Computed properties of La2SbTe3 (P4/nmm)

The starting structure is a calculated one, made by putting other elements into a structure from the Materials Project or the Crystallography Open Database and relaxing it with the learned potential PET-OMat.

Our DFT code relaxed the cell in r2SCAN, with our DFT code's soft PAW datasets, plane waves to 500 eV, Gaussian smearing of 0.1 eV. A copy was also relaxed with PBEsol (our DFT code) and the machine-learned potential MACE-MPA-0.

Computing times, on virtual CPUs of a shared AMD EPYC server
Method | k-points | One run
r2SCAN (our DFT code) | 8×8×2 | 1.8 min on 1 CPU
r2SCAN (VASP) | 8×8×2 | not given
PBEsol (our DFT code) | 8×8×2 | 74 s on 1 CPU
r2SCAN+SOC (our DFT code) | 8×8×2 | 2.2 min on 4 CPUs
r2SCAN-L (VASP) | 8×8×2 | not given
sX-LDA (VASP) | 8×8×2 | not given
HSE06 (our DFT code) | 8×8×2 | 56 s on 12 CPUs
MACE-MPA-0 | n/a | under 1 s on 1 CPU
One run is the wall time to compute the 12-atom cell from scratch, at fixed geometry with those k-points, plus any analysis of its bands, orbitals and charges, which differs between methods. sX-LDA (VASP) takes its exact exchange from every second k-point along each axis.

The density of states is a broadened average over interpolated bands, and can be 20% or more from the value at the Fermi level itself.

Property | Method and value
Formation energy (eV/atom) | r2SCAN gives −1.552, PBEsol gives −1.357, MACE-MPA-0 gives −1.371
Volume per atom (Å³) | r2SCAN gives 31.98, PBEsol gives 30.36, MACE-MPA-0 gives 31.95
Bulk modulus (GPa) | PBEsol gives 61
Density of states within 0.4 eV of E_F (states/eV per atom) | r2SCAN gives 0.17, PBEsol gives 0.21
Shear modulus (GPa) | PBEsol gives 33
Debye temperature from elasticity (K) | PBEsol gives 228

It has no band gap in r2SCAN, and the states at the Fermi level are mainly Sb p and Te p. It has none in sX-LDA or HSE06 either.

At 0 K, PBEsol finds no imaginary vibration at the zone centre, though MACE-MPA-0 finds it unstable, with imaginary vibration at the zone centre (down to 71i cm⁻¹).

The crystal is tetragonal, P4/nmm (No. 129, origin choice 1), with a = 4.489 Å, c = 19.042 Å. Its sites are Sb 2a (0, 0, 0); Te 2b (0, 0, 1/2), 2c (1/2, 0, 0.3183), 2c (0, 1/2, 0.1883); La 2c (1/2, 0, 0.1401), 2c (0, 1/2, 0.3636).